Relaxed structures: TiPdSi

Films of TiPdSi with (10-10) faces were cut to different thicknesses. Each has the bulk's composition, and bare surfaces. Indices refer to the conventional cell of the ordered crystal (P-62m). The in-plane lattice was held at the bulk's, and all atoms relaxed.

TiPdSi (P-62m), relaxed in r2SCAN+SOC:
{"group": "P-62m", "cell": {"a": 6.409, "c": 3.732}, "sites": [["Pd", "3g", 0, 0.2568, 0.5], ["Si", "1a", 0, 0, 0], ["Si", "2d", "1/3", "2/3", 0.5], ["Ti", "3f", 0, 0.585, 0]]}

The (10-10) surface of TiPdSi (P-62m), 3.7 Å film, relaxed in r2SCAN:
6
Lattice="6.4103 0 0 0 3.7311 0 0 0 15.6961" pbc="T T F"
Pd 0.798 1.866 6.516
Si 3.285 1.866 6.869
Ti 5.023 0 7.595
Ti 1.817 0 8.101
Si 0.08 1.866 8.827
Pd 4.003 1.866 9.18

The (10-10) surface of TiPdSi (P-62m), 3.7 Å film, relaxed in PBEsol:
6
Lattice="6.3839 0 0 0 3.6974 0 0 0 15.6961" pbc="T T F"
Pd 0.765 1.849 6.566
Si 3.268 1.849 6.821
Ti 5.035 0 7.574
Ti 1.843 0 8.122
Si 0.076 1.849 8.875
Pd 3.957 1.849 9.13

The (10-10) surface of TiPdSi (P-62m), 3.7 Å film, relaxed in r2SCAN+SOC:
6
Lattice="6.4093 0 0 0 3.7317 0 0 0 15.6961" pbc="T T F"
Pd 0.797 1.866 6.518
Si 3.284 1.866 6.867
Ti 5.023 0 7.593
Ti 1.819 0 8.103
Si 0.079 1.866 8.829
Pd 4.001 1.866 9.178

The (10-10) surface of TiPdSi (P-62m), 9.2 Å film, relaxed in r2SCAN:
15
Lattice="6.4103 0 0 0 3.7311 0 0 0 21.2218" pbc="T T F"
Pd 0.826 1.866 6.606
Si 3.303 1.866 6.84
Ti 5.062 0 7.389
Ti 1.938 0 8.198
Si 6.353 1.866 8.792
Pd 3.992 1.866 9.197
Si 3.144 0 10.611
Ti 5.842 0 10.611
Pd 1.532 1.866 10.611
Pd 3.992 1.866 12.025
Si 6.353 1.866 12.43
Ti 1.938 0 13.023
Ti 5.062 0 13.833
Si 3.303 1.866 14.382
Pd 0.826 1.866 14.616

The (10-10) surface of TiPdSi (P-62m), 9.2 Å film, relaxed in PBEsol:
15
Lattice="6.3839 0 0 0 3.6974 0 0 0 21.2218" pbc="T T F"
Pd 0.812 1.849 6.621
Si 3.283 1.849 6.859
Ti 5.063 0 7.388
Ti 1.913 0 8.214
Si 6.33 1.849 8.807
Pd 3.974 1.849 9.201
Si 3.143 0 10.611
Ti 5.814 0 10.611
Pd 1.54 1.849 10.611
Pd 3.974 1.849 12.021
Si 6.33 1.849 12.415
Ti 1.913 0 13.008
Ti 5.063 0 13.833
Si 3.283 1.849 14.363
Pd 0.812 1.849 14.601

The (10-10) surface of TiPdSi (P-62m), 9.2 Å film, relaxed in r2SCAN+SOC:
15
Lattice="6.4093 0 0 0 3.7317 0 0 0 21.2218" pbc="T T F"
Pd 0.826 1.866 6.606
Si 3.302 1.866 6.841
Ti 5.062 0 7.389
Ti 1.937 0 8.199
Si 6.353 1.866 8.792
Pd 3.991 1.866 9.197
Si 3.144 0 10.611
Ti 5.842 0 10.611
Pd 1.533 1.866 10.611
Pd 3.991 1.866 12.024
Si 6.353 1.866 12.43
Ti 1.937 0 13.023
Ti 5.062 0 13.833
Si 3.302 1.866 14.381
Pd 0.826 1.866 14.616

The (10-10) surface of TiPdSi (P-62m), 14.7 Å film, relaxed in r2SCAN:
24
Lattice="6.4103 0 0 0 3.7311 0 0 0 26.7475" pbc="T T F"
Pd 0.836 1.866 6.576
Si 3.304 1.866 6.841
Ti 5.063 0 7.381
Ti 1.936 0 8.196
Si 6.377 1.866 8.765
Pd 4.021 1.866 9.196
Si 3.175 0 10.578
Ti 5.852 0 10.595
Pd 1.544 1.866 10.589
Pd 4.001 1.866 12.037
Si 6.39 1.866 12.439
Ti 1.863 0 12.908
Ti 5.068 0 13.84
Si 3.185 1.866 14.309
Pd 0.796 1.866 14.711
Ti 2.647 0 16.153
Si 6.38 0 16.17
Pd 4.75 1.866 16.158
Pd 0.816 1.866 17.552
Si 3.172 1.866 17.982
Ti 5.141 0 18.551
Ti 1.858 0 19.367
Si 0.099 1.866 19.906
Pd 4.041 1.866 20.171

The (10-10) surface of TiPdSi (P-62m), 14.7 Å film, relaxed in PBEsol:
24
Lattice="6.3839 0 0 0 3.6974 0 0 0 26.7475" pbc="T T F"
Pd 0.822 1.849 6.603
Si 3.283 1.849 6.868
Ti 5.062 0 7.395
Ti 1.913 0 8.223
Si 6.352 1.849 8.793
Pd 4 1.849 9.209
Si 3.166 0 10.589
Ti 5.826 0 10.611
Pd 1.546 1.849 10.605
Pd 3.986 1.849 12.035
Si 6.366 1.849 12.445
Ti 1.857 0 12.907
Ti 5.049 0 13.84
Si 3.174 1.849 14.302
Pd 0.794 1.849 14.712
Ti 2.634 0 16.137
Pd 4.738 1.849 16.143
Si 6.358 0 16.159
Pd 0.808 1.849 17.539
Si 3.16 1.849 17.955
Ti 5.105 0 18.525
Ti 1.87 0 19.353
Si 0.091 1.849 19.88
Pd 4.014 1.849 20.144

The (10-10) surface of TiPdSi (P-62m), 14.7 Å film, relaxed in r2SCAN+SOC:
24
Lattice="6.4093 0 0 0 3.7317 0 0 0 26.7475" pbc="T T F"
Pd 0.835 1.866 6.577
Si 3.302 1.866 6.842
Ti 5.063 0 7.381
Ti 1.935 0 8.197
Si 6.376 1.866 8.766
Pd 4.02 1.866 9.196
Si 3.174 0 10.578
Ti 5.852 0 10.596
Pd 1.544 1.866 10.59
Pd 4.001 1.866 12.036
Si 6.389 1.866 12.439
Ti 1.863 0 12.908
Ti 5.068 0 13.839
Si 3.185 1.866 14.309
Pd 0.797 1.866 14.711
Ti 2.648 0 16.152
Si 6.379 0 16.169
Pd 4.749 1.866 16.158
Pd 0.815 1.866 17.552
Si 3.171 1.866 17.982
Ti 5.139 0 18.55
Ti 1.858 0 19.367
Si 0.098 1.866 19.906
Pd 4.04 1.866 20.171
